Relaxed structures: CaSc2O4

In CaSc2O4, a fraction x of the Ca atoms was replaced by Sr. Every composition used one cell of 14 atoms with 2 of these sites, and the atoms and the lattice relaxed.

CaSc2O4 (Fd-3m), relaxed in r2SCAN+D3(BJ) (our DFT code):
{"group": "Fd-3m", "origin": 2, "cell": {"a": 9.039}, "sites": [["Ca", "8a", 0.125, 0.125, 0.125], ["O", "32e", 0.0161, 0.0161, 0.7339], ["Sc", "16d", 0, 0, 0.5]]}

CaSc2O4 (Fd-3m), relaxed in MS1 (VASP):
{"group": "Fd-3m", "origin": 2, "cell": {"a": 9.15}, "sites": [["Ca", "8a", 0.125, 0.125, 0.125], ["O", "32e", 0.0165, 0.0165, 0.7335], ["Sc", "16d", 0, 0, 0.5]]}

SrCaSc4O8 (F-43m), relaxed in PBEsol (our DFT code):
{"group": "F-43m", "cell": {"a": 9.115}, "sites": [["Ca", "4b", 0, 0, 0.5], ["O", "16e", 0.1049, 0.1049, 0.1049], ["O", "16e", 0.141, 0.141, 0.641], ["Sc", "16e", 0.1246, 0.1246, 0.8754], ["Sr", "4c", 0.25, 0.25, 0.25]]}

SrCaSc4O8 (F-43m), relaxed in r2SCAN+D3(BJ) (our DFT code):
{"group": "F-43m", "cell": {"a": 9.135}, "sites": [["Ca", "4b", 0, 0, 0.5], ["O", "16e", 0.1048, 0.1048, 0.1048], ["O", "16e", 0.141, 0.141, 0.641], ["Sc", "16e", 0.1246, 0.1246, 0.8754], ["Sr", "4c", 0.25, 0.25, 0.25]]}

SrCaSc4O8 (F-43m), relaxed in MS1 (VASP):
{"group": "F-43m", "cell": {"a": 9.24}, "sites": [["Ca", "4b", 0, 0, 0.5], ["O", "16e", 0.105, 0.105, 0.105], ["O", "16e", 0.1414, 0.1414, 0.6414], ["Sc", "16e", 0.1247, 0.1247, 0.8753], ["Sr", "4c", 0.25, 0.25, 0.25]]}

SrSc2O4 (Fd-3m), relaxed in r2SCAN+D3(BJ) (our DFT code):
{"group": "Fd-3m", "origin": 2, "cell": {"a": 9.227}, "sites": [["O", "32e", 0.02, 0.02, 0.73], ["Sc", "16d", 0, 0, 0.5], ["Sr", "8a", 0.125, 0.125, 0.125]]}

SrSc2O4 (Fd-3m), relaxed in MS1 (VASP):
{"group": "Fd-3m", "origin": 2, "cell": {"a": 9.32}, "sites": [["O", "32e", 0.0199, 0.0199, 0.7301], ["Sc", "16d", 0, 0, 0.5], ["Sr", "8a", 0.125, 0.125, 0.125]]}
